Triclinic Hf2Ta7C6 from first principles

Hf2Ta7C6 was modelled from Hf3C2 (R-3m) by replacing 77.8% of the Hf by Nb in an ordered pattern, then replacing Nb by Ta.

Method
We optimised the atoms and lattice with plane-wave r2SCAN in our DFT code. We then ran the hybrid HSE06 (our DFT code) on the result. For comparison we relaxed it with PBEsol (our DFT code).

Computing times, on virtual CPUs of a shared AMD EPYC server
Method | k-points | One run
r2SCAN (our DFT code) | 7×7×4 | 3.9 min on 2 CPUs
r2SCAN (VASP) | 7×7×4 | not given
PBEsol (our DFT code) | 7×7×4 | 3 min on 1 CPU
OFR2 (VASP) | 7×7×4 | not given
r2SCAN+SOC (our DFT code) | 7×7×4 | 3.4 min on 6 CPUs
HSE06 (our DFT code) | 7×7×4 | 3.4 min on 8 CPUs
One run is the wall time to compute the 15-atom cell from scratch, at fixed geometry with those k-points, plus any analysis of its bands, orbitals and charges, which differs between methods.

The formation energy's elemental references include diamond-cubic C. HSE06 tends to make a metal's bands too wide and its moments too large, so a GGA is often nearer to measurement. The density of states is a broadened average over interpolated bands, and can be 20% or more from the value at the Fermi level itself.

Properties
Formation energy (eV/atom): r2SCAN gives −0.821, PBEsol gives −0.749
Volume per atom (Å³): r2SCAN gives 13.09, PBEsol gives 12.88
Density of states within 0.4 eV of E_F (states/eV per atom): r2SCAN gives 0.27, HSE06 gives 0.23, PBEsol gives 0.28

It has no band gap in r2SCAN, and the states at the Fermi level are mainly Ta d. It has none in HSE06 either.

Stability
At 0 K, the machine-learned potential PET-OMAD-S finds no imaginary vibration in a supercell of 60 atoms.

Structure
The crystal is triclinic (P1). Its primitive cell in fractional coordinates:
a, b, c = 5.484, 5.484, 7.757 Å; α, β, γ = 103.62°, 83.22°, 120.01°
C 0.3301 0.2784 0.8233
C 0.6709 0.938 0.8233
C 0.9995 0.6068 0.8233
C 0.0036 0.3936 0.178
C 0.3304 0.0566 0.1795
C 0.666 0.7288 0.178
Ta 0.0013 0 0.0007
Ta 0.3328 0.6679 0.001
Ta 0.9953 0.7786 0.3361
Ta 0.334 0.4427 0.3361
Ta 0.6702 0.117 0.335
Ta 0.6669 0.5533 0.6648
Ta 0.9993 0.2205 0.6636
Hf 0.6653 0.332 0.0006
Hf 0.3346 0.8858 0.6567